Hf2CrMn3 (R-3m)

The starting structure is a calculated one from the Alexandria database (agm005846853).

PBEsol: plane-wave DFT (VASP), gave the structure
MACE-MPA-0: machine-learned potential, relaxed for itself
WC: plane-wave DFT with the Wu-Cohen GGA (GPAW), at the PBEsol geometry

Computing times, on virtual CPUs of a shared Intel Xeon server
Method | k-points | One run
PBEsol (VASP) | 9×9×9 | not given
WC (GPAW) | 9×9×9 | 5.4 min on 4 CPUs
r2SCAN (VASP) | 9×9×9 | not given
MACE-MPA-0 | n/a | under 1 s on 1 CPU
PBEsol+DMFT (w2dynamics) | 12×12×12 | not given
One run is the wall time to compute the 6-atom cell from scratch, at fixed geometry with those k-points, plus any analysis of its bands, orbitals and charges, which differs between methods. DMFT's k-points and times are for primitive cells, which can have fewer atoms, and one run covers its bands and all the iterations of its loop.

The formation energy's elemental references include antiferromagnetic fcc Mn. The anisotropy is the energy with the spins across an axis, as a mean over such directions, less that with them along it. Here that axis is the crystal's main axis of symmetry. It is the spin-orbit part alone, with no dipolar or shape energy, for a perfectly ordered crystal at 0 K, from the magnetic force theorem on a finer k-mesh than the one listed (in the first method, 16×16×16). In tests on 17 metals, PBEsol gave the measured sign for 16, but came within a factor of two for only 10. The spins were started parallel, and another order may lie lower.

The crystal is trigonal (R-3m). Its primitive cell in POSCAR format:
Hf2CrMn3
1.0
2.4808 1.4323 3.8754
-2.4808 1.4323 3.8754
0 -2.8646 3.8754
Cr Mn Hf
1 3 2
Direct
0 0 0
0 0 0.5
0.5 0 0
0 0.5 0
0.3741 0.3741 0.3741
0.6259 0.6259 0.6259

At 0 K, MACE-MPA-0 finds no imaginary vibration in a supercell of 48 atoms.

Property | Method and value
Formation energy (eV/atom) | PBEsol gives −0.264, MACE-MPA-0 gives −0.284
Spin moment per atom (μB) | PBEsol gives 0.33, WC gives 0.29
Volume per atom (Å³) | PBEsol gives 13.77, MACE-MPA-0 gives 14.58
Magnetocrystalline anisotropy (positive for an easy axis), in meV/atom | PBEsol gives 0.089, WC gives 0.062

It has no band gap in PBEsol, and the states at the Fermi level are mainly Mn d. Dynamical mean-field theory (PBEsol+DMFT in w2dynamics; U = 4.5 eV and J = 0.7 eV on Cr d; U = 6 eV and J = 0.76 eV on Mn d) describes the paramagnet at 600 K. Such results depend on U and J. The paramagnet is a Fermi liquid. It has a mass enhancement of 1.6 and no large unscreened d moment.